Relaxed structures: Mn3TeO6

In Mn3TeO6, every Te atom was replaced by S, Se or W. Each began in the structure of Mn3TeO6, and the atoms and the lattice relaxed within its symmetry.

Mn3WO6 (R3), spin-polarized, relaxed in PBEsol (VASP):
{"group": "R3", "cell": {"a": 5.204, "c": 14.01}, "sites": [["Mn", "3a", 0, 0, 0.0014], ["Mn", "3a", 0, 0, 0.2201], ["Mn", "3a", 0, 0, 0.5036], ["O", "9b", 0.0025, 0.6381, 0.4464], ["O", "9b", 0.0474, 0.3691, 0.2849], ["W", "3a", 0, 0, 0.7124]]}

Mn3SeO6 (R3), held on the lattice of Mn3TeO6, spin-polarized, relaxed in PBEsol (VASP):
{"group": "R3", "cell": {"a": 5.308, "c": 13.968}, "sites": [["Mn", "3a", 0, 0, 0.513], ["Mn", "3a", 0, 0, 0.7728], ["Mn", "3a", 0, 0, 0.9696], ["O", "9b", 0.0624, 0.3595, 0.045], ["O", "9b", 0.0708, 0.6956, 0.5581], ["Se", "3a", 0, 0, 0.3036]]}
